Relaxed structures: MgZnAsCl

Sheets with different numbers of (0001) layers were taken from layered MgZnAsCl, stacked as in the bulk. Indices refer to the conventional cell of the ordered crystal (P3m1). Each sheet stands free in vacuum, and its atoms and in-plane lattice relaxed.

A sheet of MgZnAsCl (P3m1), 1 layer, relaxed in PBE+D3(BJ) (VASP):
4
Lattice="4.1098 0 0 -2.0549 3.5592 0 0 0 16.3595" pbc="T T F"
Zn 2.055 1.186 6.421
As 0 2.373 6.446
Mg 0 2.373 8.943
Cl 2.055 1.186 10.065

A sheet of MgZnAsCl (P3m1), 2 layers, relaxed in PBE+D3(BJ) (VASP):
8
Lattice="4.1171 0 0 -2.0585 3.5655 0 0 0 22.6468" pbc="T T F"
Zn 2.059 1.188 6.213
As 0 2.377 6.261
Mg 0 2.377 8.765
Cl 2.059 1.188 9.784
Zn 2.059 1.188 12.928
As 0 2.377 12.952
Mg 0 2.377 15.447
Cl 2.059 1.188 16.551

A sheet of MgZnAsCl (P3m1), 3 layers, relaxed in PBE+D3(BJ) (VASP):
12
Lattice="4.1233 0 0 -2.0616 3.5709 0 0 0 28.9341" pbc="T T F"
Zn 2.062 1.19 6.071
As 0 2.381 6.137
Mg 0 2.381 8.649
Cl 2.062 1.19 9.625
Zn 2.062 1.19 12.757
As 0 2.381 12.754
Mg 0 2.381 15.256
Cl 2.062 1.19 16.244
Zn 2.062 1.19 19.364
As 0 2.381 19.374
Mg 0 2.381 21.875
Cl 2.062 1.19 22.969
